Relaxed structures: Sc4Zr5

Films of Sc4Zr5 were cut with (100), (110) or (101) faces. Each has the bulk's composition, and bare surfaces. Indices refer to the conventional cell of the ordered crystal (I4/mmm). On the cubic axes of the simpler crystal in which Sc and Zr aren't told apart, (100) is of the type {110}, (110) is of the type {100} and (101) is of the type {311}. The in-plane lattice was held at the bulk's, and all atoms relaxed.

The (100) surface of Sc4Zr5 (I4/mmm), 9.5 Å film, relaxed in r2SCAN:
18
Lattice="9.694 0 0 0 4.5633 0 0 0 21.0964" pbc="T T F"
Sc 0 0 6.505
Zr 3.373 0 6.718
Zr 6.321 0 6.718
Sc 1.706 2.282 8.136
Sc 7.988 2.282 8.136
Zr 4.847 2.282 8.194
Sc 0 0 9.714
Zr 3.271 0 9.746
Zr 6.423 0 9.746
Zr 1.576 2.282 11.35
Sc 4.847 2.282 11.382
Zr 8.118 2.282 11.35
Zr 0 0 12.902
Sc 3.141 0 12.96
Sc 6.553 0 12.96
Zr 1.474 2.282 14.378
Zr 8.22 2.282 14.378
Sc 4.847 2.282 14.592

The (100) surface of Sc4Zr5 (I4/mmm), 9.5 Å film, relaxed in PBEsol:
18
Lattice="9.5388 0 0 0 4.4742 0 0 0 21.0964" pbc="T T F"
Sc 0 0 6.556
Zr 3.312 0 6.776
Zr 6.227 0 6.776
Sc 1.676 2.237 8.176
Zr 4.769 2.237 8.237
Sc 7.863 2.237 8.176
Sc 0 0 9.718
Zr 3.207 0 9.779
Zr 6.331 0 9.779
Zr 1.562 2.237 11.318
Zr 7.977 2.237 11.318
Sc 4.769 2.237 11.379
Zr 0 0 12.86
Sc 3.093 0 12.92
Sc 6.446 0 12.92
Zr 1.458 2.237 14.321
Zr 8.081 2.237 14.321
Sc 4.769 2.237 14.54

The (101) surface of Sc4Zr5 (I4/mmm), 8.1 Å film, relaxed in r2SCAN:
18
Lattice="7.2245 -0.003 0 -0.7176 7.1887 0 0 0 19.7644" pbc="T T F"
Zr 0.619 1.337 6.633
Sc 2.601 4.183 6.562
Zr 5.238 6.437 6.633
Sc 3.541 1.01 7.684
Sc 5.852 3.562 7.684
Zr 0.638 5.961 8.147
Zr 1.407 2.991 9.085
Zr 3.67 5.49 9.085
Sc 6.476 0.675 9.293
Sc 4.32 2.627 10.471
Zr 2.164 0.314 10.679
Zr 6.408 5.001 10.679
Zr 2.216 4.533 11.617
Sc 0.031 2.294 12.08
Sc 4.227 6.928 12.08
Zr 2.952 1.968 13.131
Zr 4.84 4.053 13.131
Sc 0.253 6.31 13.202

The (101) surface of Sc4Zr5 (I4/mmm), 8.1 Å film, relaxed in PBEsol:
18
Lattice="7.1063 -0.0007 0 -0.7036 7.0714 0 0 0 19.7644" pbc="T T F"
Sc 2.609 4.071 6.607
Zr 0.64 1.341 6.704
Zr 5.132 6.301 6.704
Sc 3.495 1.003 7.735
Sc 5.75 3.493 7.735
Zr 0.639 5.856 8.114
Zr 1.405 2.951 9.122
Zr 3.605 5.381 9.122
Sc 6.373 0.663 9.303
Sc 4.247 2.588 10.462
Zr 2.11 0.301 10.643
Zr 6.312 4.942 10.643
Zr 2.172 4.467 11.65
Sc 0.019 2.249 12.029
Sc 4.167 6.83 12.029
Zr 2.874 1.911 13.06
Zr 4.785 4.021 13.06
Sc 0.201 6.252 13.157
